Relaxed structures: BaZnInGa2

Films of BaZnInGa2 were cut with (010) or (100) faces. Each has the bulk's composition, and bare surfaces. Indices refer to the conventional cell of the ordered crystal (Imm2). On the tetragonal axes of the simpler crystal in which Zn and Ga aren't told apart, (010) is of the type {100} and (100) is of the type {100}. The in-plane lattice was held at the bulk's, and all atoms relaxed.

The (010) surface of BaZnInGa2 (Imm2), 11.3 Å film, relaxed in r2SCAN:
25
Lattice="11.3516 0 0 0 4.5687 0 0 0 22.0634" pbc="T T F"
In 8.565 0 6.31
Ba 5.513 2.284 6.289
Ga 1.445 2.284 6.369
Ga 2.776 0 6.463
Zn 10.176 2.284 6.487
Ga 6.964 0 8.613
Ga 8.501 2.284 8.63
Zn 4.357 0 8.678
Ba 11.334 0 8.74
In 2.834 2.284 8.79
Ga 2.905 0 11.032
In 8.487 0 11.032
Ga 1.245 2.284 11.032
Ba 5.699 2.284 11.032
Zn 9.973 2.284 11.032
Ba 11.334 0 13.324
In 2.834 2.284 13.274
Zn 4.357 0 13.386
Ga 8.501 2.284 13.433
Ga 6.964 0 13.451
Ga 2.776 0 15.601
Zn 10.176 2.284 15.577
Ga 1.445 2.284 15.694
In 8.565 0 15.753
Ba 5.513 2.284 15.775

The (010) surface of BaZnInGa2 (Imm2), 11.3 Å film, relaxed in PBEsol:
25
Lattice="11.2342 0 0 0 4.5215 0 0 0 22.0634" pbc="T T F"
In 8.472 0 6.351
Ga 1.42 2.261 6.402
Ba 5.476 2.261 6.366
Ga 2.772 0 6.528
Zn 10.058 2.261 6.534
Ga 6.886 0 8.645
Zn 4.319 0 8.716
Ga 8.418 2.261 8.671
Ba 11.214 0 8.757
In 2.801 2.261 8.814
Ga 2.863 0 11.032
In 8.399 0 11.032
Ga 1.204 2.261 11.032
Ba 5.646 2.261 11.032
Zn 9.869 2.261 11.032
In 2.801 2.261 13.25
Zn 4.319 0 13.348
Ba 11.214 0 13.306
Ga 6.886 0 13.418
Ga 8.418 2.261 13.392
Ga 2.772 0 15.535
Zn 10.058 2.261 15.529
In 8.472 0 15.712
Ga 1.42 2.261 15.662
Ba 5.476 2.261 15.698

The (010) surface of BaZnInGa2 (Imm2), 11.3 Å film, relaxed in r2SCAN+SOC:
25
Lattice="11.3446 0 0 0 4.5688 0 0 0 22.0634" pbc="T T F"
In 8.558 0 6.311
Ba 5.51 2.284 6.292
Ga 1.443 2.284 6.373
Ga 2.773 0 6.463
Zn 10.168 2.284 6.487
Ga 6.961 0 8.614
Ga 8.497 2.284 8.631
Zn 4.355 0 8.678
Ba 11.327 0 8.739
In 2.834 2.284 8.791
Ga 2.903 0 11.032
In 8.483 0 11.032
Ga 1.244 2.284 11.032
Ba 5.697 2.284 11.032
Zn 9.967 2.284 11.032
Ba 11.327 0 13.324
In 2.834 2.284 13.272
Zn 4.355 0 13.385
Ga 6.961 0 13.45
Ga 8.497 2.284 13.433
Ga 2.773 0 15.601
Zn 10.168 2.284 15.576
Ga 1.443 2.284 15.691
In 8.558 0 15.752
Ba 5.51 2.284 15.771

The (100) surface of BaZnInGa2 (Imm2), 11.3 Å film, relaxed in r2SCAN:
25
Lattice="4.589 0 0 0 11.3516 0 0 0 22.0426" pbc="T T F"
In 0 2.808 6.235
Ba 2.295 5.688 6.298
Ga 2.295 1.352 6.483
Zn 2.295 10.102 6.479
Ga 0 8.553 6.569
Zn 0 4.29 8.619
Ba 0 0.047 8.734
Ga 2.295 2.843 8.696
Ga 0 6.901 8.663
In 2.295 8.502 8.732
Ga 2.295 1.312 11.021
In 0 2.899 11.021
Ba 2.295 5.628 11.021
Ga 0 8.494 11.021
Zn 2.295 10.034 11.021
Ba 0 0.047 13.309
Ga 2.295 2.843 13.347
In 2.295 8.502 13.311
Zn 0 4.29 13.424
Ga 0 6.901 13.38
Ga 0 8.553 15.473
Ga 2.295 1.352 15.56
Zn 2.295 10.102 15.564
Ba 2.295 5.688 15.745
In 0 2.808 15.808

The (100) surface of BaZnInGa2 (Imm2), 11.3 Å film, relaxed in PBEsol:
25
Lattice="4.5316 0 0 0 11.2342 0 0 0 22.0426" pbc="T T F"
In 0 2.805 6.292
Ba 2.266 5.654 6.365
Ga 2.266 1.313 6.509
Zn 2.266 9.962 6.505
Ga 0 8.468 6.601
Zn 0 4.25 8.646
Ba 0 0.047 8.748
Ga 2.266 2.812 8.711
Ga 0 6.817 8.7
In 2.266 8.416 8.771
Ga 2.266 1.286 11.021
In 0 2.869 11.021
Ba 2.266 5.575 11.021
Ga 0 8.424 11.021
Zn 2.266 9.947 11.021
Ba 0 0.047 13.295
Ga 2.266 2.812 13.332
Ga 0 6.817 13.342
In 2.266 8.416 13.272
Zn 0 4.25 13.397
Ga 0 8.468 15.442
Ga 2.266 1.313 15.534
Zn 2.266 9.962 15.537
Ba 2.266 5.654 15.678
In 0 2.805 15.751

The (100) surface of BaZnInGa2 (Imm2), 11.3 Å film, relaxed in r2SCAN+SOC:
25
Lattice="4.5884 0 0 0 11.3446 0 0 0 22.0426" pbc="T T F"
In 0 2.805 6.236
Ba 2.294 5.682 6.299
Ga 2.294 1.353 6.483
Zn 2.294 10.097 6.48
Ga 0 8.547 6.57
Zn 0 4.287 8.62
Ba 0 0.047 8.734
Ga 2.294 2.843 8.697
Ga 0 6.896 8.663
In 2.294 8.497 8.732
Ga 2.294 1.312 11.021
In 0 2.896 11.021
Ba 2.294 5.625 11.021
Ga 0 8.488 11.021
Zn 2.294 10.027 11.021
Ba 0 0.047 13.309
Ga 2.294 2.843 13.346
In 2.294 8.497 13.311
Zn 0 4.287 13.422
Ga 0 6.896 13.38
Ga 0 8.547 15.472
Ga 2.294 1.353 15.559
Zn 2.294 10.097 15.563
Ba 2.294 5.682 15.743
In 0 2.805 15.806
